Tetragonal TaW2Re4 from first principles

This crystal was derived from NbW2Mo4 (I4mm; itself made from Mo by substitution) by replacing Mo by Re, then replacing Nb by Ta.

VASP relaxed the cell in r2SCAN, with PBE PAW potentials (Ta_pv, W_sv, Re), a 450 eV cutoff, Gaussian smearing of 0.1 eV. That geometry also served for the hybrid HSE06 (VASP). A copy was also relaxed with PBEsol (VASP).

Computing times, on virtual CPUs of a shared Intel Xeon server
Method | k-points | One run
r2SCAN (VASP) | 11×11×11 | 2.8 min on 4 CPUs
PBEsol (VASP) | 11×11×11 | 4.2 min on 1 CPU
r2SCAN+rVV10 (VASP) | 11×11×11 | 7.2 min on 2 CPUs
SCAN+rVV10 (VASP) | 11×11×11 | 3.7 min on 8 CPUs
HSE06 (VASP) | 10×10×10 | 1.9 h on 16 CPUs
One run is the wall time to compute the 7-atom cell from scratch, at fixed geometry with those k-points, plus any analysis of its bands, orbitals and charges, which differs between methods. HSE06 (VASP) takes its exact exchange from every second k-point along each axis.

A machine-learned potential finds that this structure, once disturbed, distorts and gains at least 17 meV per atom. HSE06 tends to make a metal's bands too wide and its moments too large, so a GGA is often nearer to measurement. The density of states is a broadened average over interpolated bands, and can be 20% or more from the value at the Fermi level itself.

Property | r2SCAN | HSE06 | PBEsol
Formation energy (eV/atom) | 0.020 | n/a | 0.069
Volume per atom (Å³) | 15.57 | n/a | 15.36
Density of states at E_F (states/eV per atom) | 0.71 | 0.54 | 0.80

It has no band gap in r2SCAN, and the states at the Fermi level are mainly Re d and W d. It has none in HSE06 either.

At 0 K, the machine-learned potential PET-MAD-S 1.6 finds it unstable, with imaginary vibration in a supercell of 28 atoms (down to 54i cm⁻¹).

The crystal is tetragonal (I4mm). Its primitive cell in JSON:
{"lattice_angstrom": [[0.0, -3.141, 0.0], [-3.141, 0.0, 0.0], [1.5705, -1.5705, -11.0485]], "species": ["Ta", "Re", "Re", "Re", "Re", "W", "W"], "fractional": [[0.8585, 0.1415, 0.283], [0.0008, 0.9992, 0.9984], [0.5741, 0.4259, 0.8519], [0.7128, 0.2872, 0.5744], [0.4303, 0.5697, 0.1394], [0.1401, 0.8599, 0.7198], [0.2834, 0.7166, 0.4331]]}